Relaxed structures: Nb2Pd9Bi

In Nb2Pd9Bi, one Nb atom in 4 was replaced by Sc, Ta or W. All runs used one cell of 24 atoms, in which the atoms and the lattice relaxed.

Nb2Pd9Bi (P4/mmm), relaxed in r2SCAN:
{"group": "P4/mmm", "cell": {"a": 3.976, "c": 12.191}, "sites": [["Bi", "1a", 0, 0, 0], ["Nb", "2g", 0, 0, 0.3339], ["Pd", "1c", 0.5, 0.5, 0], ["Pd", "2e", 0, 0.5, 0.5], ["Pd", "2h", 0.5, 0.5, 0.3436], ["Pd", "4i", 0, 0.5, 0.1864]]}

Nb2Pd9Bi (P4/mmm), relaxed in PBEsol:
{"group": "P4/mmm", "cell": {"a": 3.949, "c": 12.073}, "sites": [["Bi", "1a", 0, 0, 0], ["Nb", "2g", 0, 0, 0.334], ["Pd", "1c", 0.5, 0.5, 0], ["Pd", "2e", 0, 0.5, 0.5], ["Pd", "2h", 0.5, 0.5, 0.3426], ["Pd", "4i", 0, 0.5, 0.1849]]}

Nb2Pd9Bi (P4/mmm), relaxed in r2SCAN+SOC:
{"group": "P4/mmm", "cell": {"a": 3.975, "c": 12.209}, "sites": [["Bi", "1a", 0, 0, 0], ["Nb", "2g", 0, 0, 0.3341], ["Pd", "1c", 0.5, 0.5, 0], ["Pd", "2e", 0, 0.5, 0.5], ["Pd", "2h", 0.5, 0.5, 0.3436], ["Pd", "4i", 0, 0.5, 0.1867]]}

Nb2Pd9Bi (P4/mmm), relaxed in HSE06:
{"group": "P4/mmm", "cell": {"a": 3.962, "c": 12.179}, "sites": [["Bi", "1a", 0, 0, 0], ["Nb", "2g", 0, 0, 0.3329], ["Pd", "1c", 0.5, 0.5, 0], ["Pd", "2e", 0, 0.5, 0.5], ["Pd", "2h", 0.5, 0.5, 0.3442], ["Pd", "4i", 0, 0.5, 0.1868]]}

Nb2Pd9Bi (P4/mmm), relaxed in HSE12s:
{"group": "P4/mmm", "cell": {"a": 3.956, "c": 12.165}, "sites": [["Bi", "1a", 0, 0, 0], ["Nb", "2g", 0, 0, 0.3328], ["Pd", "1c", 0.5, 0.5, 0], ["Pd", "2e", 0, 0.5, 0.5], ["Pd", "2h", 0.5, 0.5, 0.3445], ["Pd", "4i", 0, 0.5, 0.1868]]}

Sc substituting for Nb in Nb2Pd9Bi (P4/mmm), 1 in 4, relaxed in r2SCAN:
{"group": "I4mm", "cell": {"a": 5.638, "c": 24.231}, "sites": [["Bi", "2a", 0, 0, 0.0005], ["Bi", "2a", 0, 0, 0.4999], ["Nb", "2a", 0, 0, 0.3323], ["Nb", "2a", 0, 0, 0.6656], ["Nb", "2a", 0, 0, 0.8311], ["Pd", "4b", 0, 0.5, 0.1709], ["Pd", "4b", 0, 0.5, 0.3297], ["Pd", "4b", 0, 0.5, 0.5], ["Pd", "8c", 0.2474, 0.2474, 0.7513], ["Pd", "8c", 0.2484, 0.2484, 0.5911], ["Pd", "8c", 0.2491, 0.2491, 0.9077], ["Sc", "2a", 0, 0, 0.1688]]}

Sc substituting for Nb in Nb2Pd9Bi (P4/mmm), 1 in 4, relaxed in PBEsol:
{"group": "I4mm", "cell": {"a": 5.598, "c": 24.011}, "sites": [["Bi", "2a", 0, 0, 0.0006], ["Bi", "2a", 0, 0, 0.5001], ["Nb", "2a", 0, 0, 0.3323], ["Nb", "2a", 0, 0, 0.666], ["Nb", "2a", 0, 0, 0.8312], ["Pd", "4b", 0, 0.5, 0.1705], ["Pd", "4b", 0, 0.5, 0.33], ["Pd", "4b", 0, 0.5, 0.4998], ["Pd", "8c", 0.2475, 0.2475, 0.7512], ["Pd", "8c", 0.2485, 0.2485, 0.5905], ["Pd", "8c", 0.2491, 0.2491, 0.9084], ["Sc", "2a", 0, 0, 0.1686]]}

Sc substituting for Nb in Nb2Pd9Bi (P4/mmm), 1 in 4, relaxed in r2SCAN+SOC:
{"group": "I4mm", "cell": {"a": 5.634, "c": 24.29}, "sites": [["Bi", "2a", 0, 0, 0.0005], ["Bi", "2a", 0, 0, 0.4996], ["Nb", "2a", 0, 0, 0.3321], ["Nb", "2a", 0, 0, 0.6656], ["Nb", "2a", 0, 0, 0.831], ["Pd", "4b", 0, 0.5, 0], ["Pd", "4b", 0, 0.5, 0.1711], ["Pd", "4b", 0, 0.5, 0.3296], ["Pd", "8c", 0.2475, 0.2475, 0.7514], ["Pd", "8c", 0.2483, 0.2483, 0.5914], ["Pd", "8c", 0.2492, 0.2492, 0.9075], ["Sc", "2a", 0, 0, 0.1687]]}

Sc substituting for Nb in Nb2Pd9Bi (P4/mmm), 1 in 4, relaxed in HSE06:
{"group": "I4mm", "cell": {"a": 5.627, "c": 24.159}, "sites": [["Bi", "2a", 0, 0, 0.0001], ["Bi", "2a", 0, 0, 0.4998], ["Nb", "2a", 0, 0, 0.3328], ["Nb", "2a", 0, 0, 0.6642], ["Nb", "2a", 0, 0, 0.8312], ["Pd", "4b", 0, 0.5, 0.1712], ["Pd", "4b", 0, 0.5, 0.3297], ["Pd", "4b", 0, 0.5, 0.5], ["Pd", "8c", 0.2472, 0.2472, 0.7517], ["Pd", "8c", 0.2483, 0.2483, 0.591], ["Pd", "8c", 0.2489, 0.2489, 0.9076], ["Sc", "2a", 0, 0, 0.1689]]}

Sc substituting for Nb in Nb2Pd9Bi (P4/mmm), 1 in 4, relaxed in HSE12s:
{"group": "I4mm", "cell": {"a": 5.619, "c": 24.138}, "sites": [["Bi", "2a", 0, 0, 0], ["Bi", "2a", 0, 0, 0.4997], ["Nb", "2a", 0, 0, 0.3328], ["Nb", "2a", 0, 0, 0.6639], ["Nb", "2a", 0, 0, 0.8315], ["Pd", "4b", 0, 0.5, 0.0001], ["Pd", "4b", 0, 0.5, 0.1714], ["Pd", "4b", 0, 0.5, 0.3296], ["Pd", "8c", 0.2471, 0.2471, 0.7517], ["Pd", "8c", 0.2481, 0.2481, 0.591], ["Pd", "8c", 0.2491, 0.2491, 0.9075], ["Sc", "2a", 0, 0, 0.1689]]}

Ta substituting for Nb in Nb2Pd9Bi (P4/mmm), 1 in 4, relaxed in r2SCAN:
{"group": "I4mm", "cell": {"a": 5.622, "c": 24.401}, "sites": [["Bi", "2a", 0, 0, 0.4991], ["Bi", "2a", 0, 0, 0.9994], ["Nb", "2a", 0, 0, 0.3333], ["Nb", "2a", 0, 0, 0.6669], ["Nb", "2a", 0, 0, 0.8329], ["Pd", "4b", 0, 0.5, 0.002], ["Pd", "4b", 0, 0.5, 0.1716], ["Pd", "4b", 0, 0.5, 0.3278], ["Pd", "8c", 0.2494, 0.2494, 0.2495], ["Pd", "8c", 0.2494, 0.2494, 0.0935], ["Pd", "8c", 0.2499, 0.2499, 0.9066], ["Ta", "2a", 0, 0, 0.1672]]}

Ta substituting for Nb in Nb2Pd9Bi (P4/mmm), 1 in 4, relaxed in PBEsol:
{"group": "I4mm", "cell": {"a": 5.585, "c": 24.15}, "sites": [["Bi", "2a", 0, 0, 0.4994], ["Bi", "2a", 0, 0, 0.9996], ["Nb", "2a", 0, 0, 0.3333], ["Nb", "2a", 0, 0, 0.667], ["Nb", "2a", 0, 0, 0.833], ["Pd", "4b", 0, 0.5, 0.0012], ["Pd", "4b", 0, 0.5, 0.1712], ["Pd", "4b", 0, 0.5, 0.3284], ["Pd", "8c", 0.2495, 0.2495, 0.2497], ["Pd", "8c", 0.2496, 0.2496, 0.0927], ["Pd", "8c", 0.2499, 0.2499, 0.9074], ["Ta", "2a", 0, 0, 0.1672]]}

Ta substituting for Nb in Nb2Pd9Bi (P4/mmm), 1 in 4, relaxed in r2SCAN+SOC:
{"group": "I4mm", "cell": {"a": 5.619, "c": 24.432}, "sites": [["Bi", "2a", 0, 0, 0.4991], ["Bi", "2a", 0, 0, 0.9993], ["Nb", "2a", 0, 0, 0.3331], ["Nb", "2a", 0, 0, 0.667], ["Nb", "2a", 0, 0, 0.8328], ["Pd", "4b", 0, 0.5, 0.0022], ["Pd", "4b", 0, 0.5, 0.1716], ["Pd", "4b", 0, 0.5, 0.3278], ["Pd", "8c", 0.2494, 0.2494, 0.2495], ["Pd", "8c", 0.2494, 0.2494, 0.0936], ["Pd", "8c", 0.2499, 0.2499, 0.9064], ["Ta", "2a", 0, 0, 0.1673]]}

Ta substituting for Nb in Nb2Pd9Bi (P4/mmm), 1 in 4, relaxed in HSE06:
{"group": "I4mm", "cell": {"a": 5.602, "c": 24.367}, "sites": [["Bi", "2a", 0, 0, 0.4993], ["Bi", "2a", 0, 0, 0.9996], ["Nb", "2a", 0, 0, 0.3338], ["Nb", "2a", 0, 0, 0.6663], ["Nb", "2a", 0, 0, 0.8335], ["Pd", "4b", 0, 0.5, 0.0012], ["Pd", "4b", 0, 0.5, 0.172], ["Pd", "4b", 0, 0.5, 0.3276], ["Pd", "8c", 0.2495, 0.2495, 0.2497], ["Pd", "8c", 0.2496, 0.2496, 0.0935], ["Pd", "8c", 0.2499, 0.2499, 0.9065], ["Ta", "2a", 0, 0, 0.1669]]}

Ta substituting for Nb in Nb2Pd9Bi (P4/mmm), 1 in 4, relaxed in HSE12s:
{"group": "I4mm", "cell": {"a": 5.593, "c": 24.343}, "sites": [["Bi", "2a", 0, 0, 0.4994], ["Bi", "2a", 0, 0, 0.9997], ["Nb", "2a", 0, 0, 0.3339], ["Nb", "2a", 0, 0, 0.6663], ["Nb", "2a", 0, 0, 0.8336], ["Pd", "4b", 0, 0.5, 0.0009], ["Pd", "4b", 0, 0.5, 0.1721], ["Pd", "4b", 0, 0.5, 0.3275], ["Pd", "8c", 0.2495, 0.2495, 0.2497], ["Pd", "8c", 0.2496, 0.2496, 0.0936], ["Pd", "8c", 0.2499, 0.2499, 0.9065], ["Ta", "2a", 0, 0, 0.1668]]}

W substituting for Nb in Nb2Pd9Bi (P4/mmm), 1 in 4, relaxed in r2SCAN:
{"group": "I4mm", "cell": {"a": 5.61, "c": 24.427}, "sites": [["Bi", "2a", 0, 0, 0.0002], ["Bi", "2a", 0, 0, 0.5019], ["Nb", "2a", 0, 0, 0.3334], ["Nb", "2a", 0, 0, 0.6667], ["Nb", "2a", 0, 0, 0.833], ["Pd", "4b", 0, 0.5, 0.1721], ["Pd", "4b", 0, 0.5, 0.3277], ["Pd", "4b", 0, 0.5, 0.4985], ["Pd", "8c", 0.2482, 0.2482, 0.0941], ["Pd", "8c", 0.2488, 0.2488, 0.2495], ["Pd", "8c", 0.2498, 0.2498, 0.4066], ["W", "2a", 0, 0, 0.1675]]}

W substituting for Nb in Nb2Pd9Bi (P4/mmm), 1 in 4, relaxed in PBEsol:
{"group": "I4mm", "cell": {"a": 5.575, "c": 24.154}, "sites": [["Bi", "2a", 0, 0, 0.0001], ["Bi", "2a", 0, 0, 0.5015], ["Nb", "2a", 0, 0, 0.3333], ["Nb", "2a", 0, 0, 0.6669], ["Nb", "2a", 0, 0, 0.8329], ["Pd", "4b", 0, 0.5, 0.1714], ["Pd", "4b", 0, 0.5, 0.3283], ["Pd", "4b", 0, 0.5, 0.4991], ["Pd", "8c", 0.2486, 0.2486, 0.0932], ["Pd", "8c", 0.2489, 0.2489, 0.2495], ["Pd", "8c", 0.2498, 0.2498, 0.4074], ["W", "2a", 0, 0, 0.1672]]}

W substituting for Nb in Nb2Pd9Bi (P4/mmm), 1 in 4, relaxed in r2SCAN+SOC:
{"group": "I4mm", "cell": {"a": 5.61, "c": 24.424}, "sites": [["Bi", "2a", 0, 0, 0.0001], ["Bi", "2a", 0, 0, 0.5017], ["Nb", "2a", 0, 0, 0.3333], ["Nb", "2a", 0, 0, 0.6669], ["Nb", "2a", 0, 0, 0.8327], ["Pd", "4b", 0, 0.5, 0.1719], ["Pd", "4b", 0, 0.5, 0.3277], ["Pd", "4b", 0, 0.5, 0.499], ["Pd", "8c", 0.2484, 0.2484, 0.094], ["Pd", "8c", 0.2489, 0.2489, 0.2495], ["Pd", "8c", 0.2499, 0.2499, 0.4066], ["W", "2a", 0, 0, 0.1676]]}

W substituting for Nb in Nb2Pd9Bi (P4/mmm), 1 in 4, relaxed in HSE06:
{"group": "I4mm", "cell": {"a": 5.586, "c": 24.429}, "sites": [["Bi", "2a", 0, 0, 0.0002], ["Bi", "2a", 0, 0, 0.5018], ["Nb", "2a", 0, 0, 0.3338], ["Nb", "2a", 0, 0, 0.666], ["Nb", "2a", 0, 0, 0.8337], ["Pd", "4b", 0, 0.5, 0.1723], ["Pd", "4b", 0, 0.5, 0.3272], ["Pd", "4b", 0, 0.5, 0.4991], ["Pd", "8c", 0.2481, 0.2481, 0.0942], ["Pd", "8c", 0.249, 0.249, 0.2494], ["Pd", "8c", 0.2498, 0.2498, 0.4064], ["W", "2a", 0, 0, 0.1673]]}

W substituting for Nb in Nb2Pd9Bi (P4/mmm), 1 in 4, relaxed in HSE12s:
{"group": "I4mm", "cell": {"a": 5.576, "c": 24.394}, "sites": [["Bi", "2a", 0, 0, 0.0001], ["Bi", "2a", 0, 0, 0.5016], ["Nb", "2a", 0, 0, 0.3339], ["Nb", "2a", 0, 0, 0.6659], ["Nb", "2a", 0, 0, 0.8337], ["Pd", "4b", 0, 0.5, 0.1724], ["Pd", "4b", 0, 0.5, 0.3271], ["Pd", "4b", 0, 0.5, 0.4994], ["Pd", "8c", 0.2482, 0.2482, 0.0941], ["Pd", "8c", 0.249, 0.249, 0.2494], ["Pd", "8c", 0.2498, 0.2498, 0.4065], ["W", "2a", 0, 0, 0.1673]]}
